Relaxed structures: CdHg6Se2Te5

The amount of Sb in CdHg6Se2Te5 was varied, by putting it in place of one Te atom (site 5 of 5) in cells of 42 and 14 atoms. In each cell the atoms and the lattice relaxed.

CdHg6Se2Te5 (R3m), relaxed in r2SCAN+D3(BJ) (VASP):
{"group": "R3m", "cell": {"a": 4.551, "c": 77.798}, "sites": [["Cd", "3a", 0, 0, 0.2873], ["Hg", "3a", 0, 0, 0.0028], ["Hg", "3a", 0, 0, 0.1398], ["Hg", "3a", 0, 0, 0.4291], ["Hg", "3a", 0, 0, 0.5717], ["Hg", "3a", 0, 0, 0.7134], ["Hg", "3a", 0, 0, 0.8558], ["Se", "3a", 0, 0, 0.0371], ["Se", "3a", 0, 0, 0.4634], ["Te", "3a", 0, 0, 0.1763], ["Te", "3a", 0, 0, 0.3234], ["Te", "3a", 0, 0, 0.6079], ["Te", "3a", 0, 0, 0.7498], ["Te", "3a", 0, 0, 0.892]]}

CdHg6Se2Te5 (R3m), relaxed in PBEsol (SIESTA):
{"group": "R3m", "cell": {"a": 4.549, "c": 77.659}, "sites": [["Cd", "3a", 0, 0, 0.7126], ["Hg", "3a", 0, 0, 0.1442], ["Hg", "3a", 0, 0, 0.2866], ["Hg", "3a", 0, 0, 0.4283], ["Hg", "3a", 0, 0, 0.5709], ["Hg", "3a", 0, 0, 0.8603], ["Hg", "3a", 0, 0, 0.9973], ["Se", "3a", 0, 0, 0.5365], ["Se", "3a", 0, 0, 0.9629], ["Te", "3a", 0, 0, 0.108], ["Te", "3a", 0, 0, 0.2501], ["Te", "3a", 0, 0, 0.3921], ["Te", "3a", 0, 0, 0.6765], ["Te", "3a", 0, 0, 0.8237]]}

Sb substituting for Te (site 5 of 5) in CdHg6Se2Te5 (R3m), 6.67% Sb, spin-polarized, relaxed in PBE (VASP):
42
Lattice="-6.9291 3.9991 0.002 6.9304 4.0013 -0.0041 -2.2985 -1.327 -26.4591" pbc="T T T"
Te 0.01 0.007 -25.716
Te 2.322 4.006 -25.718
Sb -2.302 4.004 -25.571
Cd 0.011 0.006 -22.859
Cd 2.322 4.007 -22.861
Cd -2.301 4.005 -22.761
Te -2.299 1.319 -21.793
Te 2.303 1.35 -21.795
Te 0.027 5.348 -21.798
Hg -2.299 1.315 -18.939
Hg 2.3 1.352 -18.941
Hg 0.031 5.351 -18.945
Te -4.597 2.679 -17.893
Te -0.005 2.681 -17.894
Te -2.299 6.655 -17.894
Hg -4.612 2.67 -15.034
Hg 0.006 2.672 -15.035
Hg -2.302 6.669 -15.035
Te 0.006 0.004 -14.006
Te -2.304 4.003 -14
Te 2.317 4.004 -14.008
Hg 0.004 0.004 -11.113
Hg -2.307 4.001 -11.108
Hg 2.316 4.002 -11.115
Se -2.306 1.335 -10.32
Se 2.313 1.336 -10.322
Se 0.005 5.336 -10.329
Hg -2.307 1.335 -7.599
Hg 2.313 1.336 -7.601
Hg 0.005 5.336 -7.61
Te -4.618 2.667 -6.598
Te 0.003 2.671 -6.601
Te -2.304 6.667 -6.601
Hg -4.646 2.651 -3.699
Hg 0.005 2.704 -3.702
Hg -2.275 6.652 -3.702
Se 0.004 0.023 -2.921
Se -2.323 3.992 -2.921
Se 2.332 3.992 -2.923
Hg -2.201 4.062 -0.187
Hg 2.189 4.07 -0.19
Hg 0.001 7.861 -0.19

Sb substituting for Te (site 5 of 5) in CdHg6Se2Te5 (R3m), 6.67% Sb, spin-polarized, relaxed in PBEsol (SIESTA):
42
Lattice="-6.8131 3.9396 0.012 6.8079 3.9305 -0.0241 -2.2004 -1.2704 -25.8726" pbc="T T T"
Te 0.059 0.037 -25.19
Te 2.329 3.966 -25.202
Sb -2.218 3.968 -25.041
Cd 0.045 0.026 -22.382
Cd 2.312 3.959 -22.394
Cd -2.247 3.951 -22.286
Te -2.223 1.315 -21.315
Te 2.295 1.35 -21.327
Te 0.052 5.279 -21.346
Hg -2.238 1.319 -18.513
Hg 2.291 1.336 -18.525
Hg 0.04 5.272 -18.544
Te -4.498 2.652 -17.491
Te 0.028 2.654 -17.501
Te -2.233 6.57 -17.501
Hg -4.509 2.645 -14.679
Hg 0.029 2.645 -14.69
Hg -2.241 6.576 -14.69
Te 0.037 0.023 -13.684
Te -2.237 3.957 -13.677
Te 2.306 3.954 -13.696
Hg 2.307 3.953 -10.853
Hg 0.036 0.024 -10.841
Hg -2.238 3.957 -10.834
Se -2.232 1.335 -10.091
Se 2.308 1.333 -10.103
Se 0.038 5.27 -10.114
Hg -2.25 1.326 -7.419
Hg 2.291 1.322 -7.431
Hg 0.019 5.26 -7.447
Te 0.026 2.643 -6.456
Te -2.244 6.574 -6.456
Te -4.516 2.641 -6.439
Hg -4.527 2.635 -3.591
Hg 0.041 2.672 -3.608
Hg -2.211 6.573 -3.608
Se 0.042 0.046 -2.878
Se 2.328 3.947 -2.89
Se -2.245 3.953 -2.88
Hg -2.21 3.973 -0.19
Hg 2.144 3.986 -0.204
Hg -0.022 7.738 -0.204

Sb substituting for Te (site 5 of 5) in CdHg6Se2Te5 (R3m), 20% Sb, relaxed in PBE (VASP):
14
Lattice="2.2935 3.9724 0 -2.2935 3.9724 0 0 -2.6483 26.707" pbc="T T T"
Sb 0 5.297 0.829
Cd 0 5.297 3.654
Te 0 2.648 4.752
Hg 0 2.648 7.584
Te 0 0 8.677
Hg 0 0 11.524
Te 0 5.297 12.588
Hg 0 5.297 15.475
Se 0 2.648 16.291
Hg 0 2.648 19.007
Te 0 0 20.04
Hg 0 0 22.945
Se 0 5.297 23.755
Hg 0 5.297 26.506

Sb substituting for Te (site 5 of 5) in CdHg6Se2Te5 (R3m), 20% Sb, relaxed in r2SCAN+D3(BJ) (VASP):
14
Lattice="2.2506 3.8981 0 -2.2506 3.8981 0 0 -2.5987 26.2704" pbc="T T T"
Sb 0 5.197 0.795
Cd 0 5.197 3.573
Te 0 2.599 4.675
Hg 0 2.599 7.454
Te 0 0 8.544
Hg 0 0 11.338
Te 0 5.197 12.4
Hg 0 5.197 15.236
Se 0 2.599 16.027
Hg 0 2.599 18.694
Te 0 0 19.722
Hg 0 0 22.581
Se 0 5.197 23.356
Hg 0 5.197 26.066

Sb substituting for Te (site 5 of 5) in CdHg6Se2Te5 (R3m), 20% Sb, relaxed in PBEsol (SIESTA):
14
Lattice="2.2524 3.9012 0 -2.2524 3.9012 0 0 -2.6008 26.2222" pbc="T T T"
Sb 0 5.202 0.796
Cd 0 5.202 3.566
Te 0 2.601 4.666
Hg 0 2.601 7.45
Te 0 0 8.529
Hg 0 0 11.329
Te 0 5.202 12.376
Hg 0 5.202 15.213
Se 0 2.601 15.995
Hg 0 2.601 18.662
Te 0 0 19.685
Hg 0 0 22.536
Se 0 5.202 23.306
Hg 0 5.202 26.004
